Relaxed structures: YIn6GaN8

In YIn6GaN8, one In atom in 12 (site 3 of 3) was replaced by Hg or Pb. All runs used one cell of 32 atoms, in which the atoms and the lattice relaxed.

YIn6GaN8 (P-42m), relaxed in r2SCAN:
{"group": "P-42m", "cell": {"a": 4.968, "c": 9.923}, "sites": [["Ga", "1c", 0, 0, 0.5], ["In", "1b", 0.5, 0.5, 0.5], ["In", "1d", 0.5, 0.5, 0], ["In", "4m", 0, 0.5, 0.2615], ["N", "4n", 0.2326, 0.2326, 0.6116], ["N", "4n", 0.2571, 0.2571, 0.1338], ["Y", "1a", 0, 0, 0]]}

YIn6GaN8 (P-42m), relaxed in PBEsol:
{"group": "P-42m", "cell": {"a": 4.952, "c": 9.9}, "sites": [["Ga", "1c", 0, 0, 0.5], ["In", "1b", 0.5, 0.5, 0.5], ["In", "1d", 0.5, 0.5, 0], ["In", "4m", 0, 0.5, 0.261], ["N", "4n", 0.2329, 0.2329, 0.6119], ["N", "4n", 0.2565, 0.2565, 0.1333], ["Y", "1a", 0, 0, 0]]}

YIn6GaN8 (P-42m), relaxed in r2SCAN+rVV10:
{"group": "P-42m", "cell": {"a": 4.954, "c": 9.896}, "sites": [["Ga", "1c", 0, 0, 0.5], ["In", "1b", 0.5, 0.5, 0.5], ["In", "1d", 0.5, 0.5, 0], ["In", "4m", 0, 0.5, 0.2616], ["N", "4n", 0.2326, 0.2326, 0.6115], ["N", "4n", 0.2572, 0.2572, 0.1339], ["Y", "1a", 0, 0, 0]]}

Hg substituting for In (site 3 of 3) in YIn6GaN8 (P-42m), 1 in 12, spin-polarized, relaxed in r2SCAN:
{"group": "I-4m2", "cell": {"a": 7.095, "c": 19.572}, "sites": [["Ga", "4e", 0, 0, 0.2511], ["Hg", "2d", 0, 0.5, 0.75], ["In", "2c", 0, 0.5, 0.25], ["In", "4f", 0, 0.5, 0.5003], ["In", "16j", 0.2497, 0.25, 0.631], ["N", "8i", 0, 0.2205, 0.8072], ["N", "8i", 0, 0.2333, 0.3061], ["N", "8i", 0, 0.2571, 0.5671], ["N", "8i", 0, 0.2578, 0.0667], ["Y", "2a", 0, 0, 0], ["Y", "2b", 0, 0, 0.5]]}

Hg substituting for In (site 3 of 3) in YIn6GaN8 (P-42m), 1 in 12, spin-polarized, relaxed in PBEsol:
{"group": "I-4m2", "cell": {"a": 7.048, "c": 19.66}, "sites": [["Ga", "4e", 0, 0, 0.2512], ["Hg", "2d", 0, 0.5, 0.75], ["In", "2c", 0, 0.5, 0.25], ["In", "4f", 0, 0.5, 0.5004], ["In", "16j", 0.2499, 0.25, 0.8694], ["N", "8i", 0, 0.2216, 0.8076], ["N", "8i", 0, 0.2336, 0.3063], ["N", "8i", 0, 0.2562, 0.5669], ["N", "8i", 0, 0.2574, 0.0663], ["Y", "2a", 0, 0, 0], ["Y", "2b", 0, 0, 0.5]]}

Hg substituting for In (site 3 of 3) in YIn6GaN8 (P-42m), 1 in 12, spin-polarized, relaxed in r2SCAN+rVV10:
{"group": "I-4m2", "cell": {"a": 7.075, "c": 19.52}, "sites": [["Ga", "4e", 0, 0, 0.2512], ["Hg", "2d", 0, 0.5, 0.75], ["In", "2c", 0, 0.5, 0.25], ["In", "4f", 0, 0.5, 0.5003], ["In", "16j", 0.2497, 0.2501, 0.6311], ["N", "8i", 0, 0.2207, 0.8071], ["N", "8i", 0, 0.2333, 0.3061], ["N", "8i", 0, 0.2572, 0.5672], ["N", "8i", 0, 0.2579, 0.0668], ["Y", "2a", 0, 0, 0], ["Y", "2b", 0, 0, 0.5]]}

Pb substituting for In (site 3 of 3) in YIn6GaN8 (P-42m), 1 in 12, relaxed in r2SCAN:
{"group": "I-4m2", "cell": {"a": 7.054, "c": 19.964}, "sites": [["Ga", "4e", 0, 0, 0.2506], ["In", "2c", 0, 0.5, 0.25], ["In", "4f", 0, 0.5, 0.5014], ["In", "16j", 0.2471, 0.2516, 0.3706], ["N", "8i", 0, 0.224, 0.8087], ["N", "8i", 0, 0.2328, 0.3058], ["N", "8i", 0, 0.2557, 0.5671], ["N", "8i", 0, 0.2587, 0.0656], ["Pb", "2d", 0, 0.5, 0.75], ["Y", "2a", 0, 0, 0], ["Y", "2b", 0, 0, 0.5]]}

Pb substituting for In (site 3 of 3) in YIn6GaN8 (P-42m), 1 in 12, relaxed in PBEsol:
{"group": "I-4m2", "cell": {"a": 7.03, "c": 19.922}, "sites": [["Ga", "4e", 0, 0, 0.2508], ["In", "2c", 0, 0.5, 0.25], ["In", "4f", 0, 0.5, 0.5013], ["In", "16j", 0.2471, 0.2515, 0.3708], ["N", "8i", 0, 0.225, 0.8086], ["N", "8i", 0, 0.2331, 0.306], ["N", "8i", 0, 0.2551, 0.5668], ["N", "8i", 0, 0.2577, 0.0654], ["Pb", "2d", 0, 0.5, 0.75], ["Y", "2a", 0, 0, 0], ["Y", "2b", 0, 0, 0.5]]}

Pb substituting for In (site 3 of 3) in YIn6GaN8 (P-42m), 1 in 12, relaxed in r2SCAN+rVV10:
{"group": "I-4m2", "cell": {"a": 7.033, "c": 19.911}, "sites": [["Ga", "4e", 0, 0, 0.2507], ["In", "2c", 0, 0.5, 0.25], ["In", "4f", 0, 0.5, 0.5014], ["In", "16j", 0.2471, 0.2516, 0.3706], ["N", "8i", 0, 0.2241, 0.8086], ["N", "8i", 0, 0.2328, 0.3058], ["N", "8i", 0, 0.2557, 0.5672], ["N", "8i", 0, 0.2587, 0.0657], ["Pb", "2d", 0, 0.5, 0.75], ["Y", "2a", 0, 0, 0], ["Y", "2b", 0, 0, 0.5]]}
